Relaxed structures: SnGe2SiO8

One point defect at a time was put into SnGe2SiO8: O vacancy (next to 2 Ge and 1 Si); O vacancy (next to 2 Ge and 1 Sn); Sn-on-Ge antisite (site 1 of 2). The perfect cell has 24 atoms. Its lattice was held, and the atoms relaxed.

SnGe2SiO8 (Cmm2), relaxed in PBE (GPAW):
{"group": "Cmm2", "cell": {"a": 6.322, "b": 6.43, "c": 5.896}, "sites": [["Ge", "2a", 0, 0, 0.9954], ["Ge", "2b", 0, 0.5, 0.2437], ["O", "4d", 0.1991, 0, 0.2348], ["O", "4d", 0.2091, 0, 0.7646], ["O", "4e", 0, 0.3104, 0.9884], ["O", "4e", 0, 0.3216, 0.5124], ["Si", "2b", 0, 0.5, 0.7566], ["Sn", "2a", 0, 0, 0.504]]}

A neutral O vacancy (next to 2 Ge and 1 Si) in SnGe2SiO8 (Cmm2), 24-atom cell, relaxed in PBE (GPAW):
23
Lattice="6.3221 0 0 0 -6.4299 0 -3.1611 3.2149 -5.8964" pbc="T T T"
Ge 0 0.237 -5.891
O 3.161 -1.26 -5.845
O 3.161 1.18 -5.814
O 0 2.031 -5.703
O -1.772 -3.133 -4.55
O 1.772 -3.133 -4.55
O -1.285 -0.108 -4.557
O 1.285 -0.108 -4.557
Si 3.161 -0.002 -4.448
Si 0 -3.472 -4.28
O 3.161 1.279 -3.188
O 3.161 -1.056 -3.07
Sn 3.161 -3.065 -3.025
O 0 -2.215 -3.003
Sn 0 -0.17 -2.977
O 0 -4.514 -2.926
Ge 0 -3.274 -1.381
O 1.916 -3.207 -1.397
O 4.406 -3.207 -1.397
O 1.257 -0.108 -1.401
O 5.065 -0.108 -1.401
Ge 3.161 0.515 -1.331
Ge 0 -0.04 -0.032

A neutral O vacancy (next to 2 Ge and 1 Sn) in SnGe2SiO8 (Cmm2), 24-atom cell, relaxed in PBE (GPAW):
23
Lattice="6.3221 0 0 0 -6.4299 0 -3.1611 3.2149 -5.8964" pbc="T T T"
O -3.089 -1.211 -5.852
O -3.089 1.211 -5.852
Ge -3.122 -3.215 -5.829
O -0.034 -2.001 -5.844
O -0.034 2.001 -5.844
Si -0.062 -3.215 -4.473
O 1.817 -3.215 -4.541
O -1.31 0 -4.507
O 1.335 0 -4.544
Si 3.18 0 -4.464
O -1.886 -3.215 -4.411
O 0.06 -4.367 -3.03
O 0.06 -2.063 -3.03
O 3.161 -1.146 -3.023
Sn 0.023 0 -2.974
O 3.161 1.146 -3.023
Sn 2.918 -3.215 -2.824
Ge -0.032 -3.215 -1.459
Ge 3.185 0 -1.454
O 4.456 -3.215 -1.421
O 1.272 0 -1.382
O 5.087 0 -1.377
Ge 3.17 -3.215 -0.015

A neutral Sn-on-Ge antisite (site 1 of 2) in SnGe2SiO8 (Cmm2), 24-atom cell, relaxed in PBE (GPAW):
24
Lattice="6.3221 0 0 0 -6.4299 0 -3.1611 3.2149 -5.8964" pbc="T T T"
Sn 3.161 -3.215 -5.869
Ge 0 0 -5.871
O 0 -2.003 -5.83
O 3.161 -1.172 -5.826
O 3.161 1.172 -5.826
O 0 2.003 -5.83
O -1.322 0 -4.525
O 1.322 0 -4.525
Si 3.161 0 -4.456
O -1.774 -3.215 -4.405
Si 0 -3.215 -4.424
O 1.774 -3.215 -4.405
O 3.161 -1.155 -3.054
O 3.161 1.155 -3.054
O 0 -4.373 -2.983
O 0 -2.057 -2.983
Sn 0 0 -3.016
Sn 3.161 -3.215 -2.93
O 1.313 0 -1.492
Ge 3.161 0 -1.466
O 5.009 0 -1.492
Ge 0 -3.215 -1.445
O 1.9 -3.215 -1.369
O 4.422 -3.215 -1.369
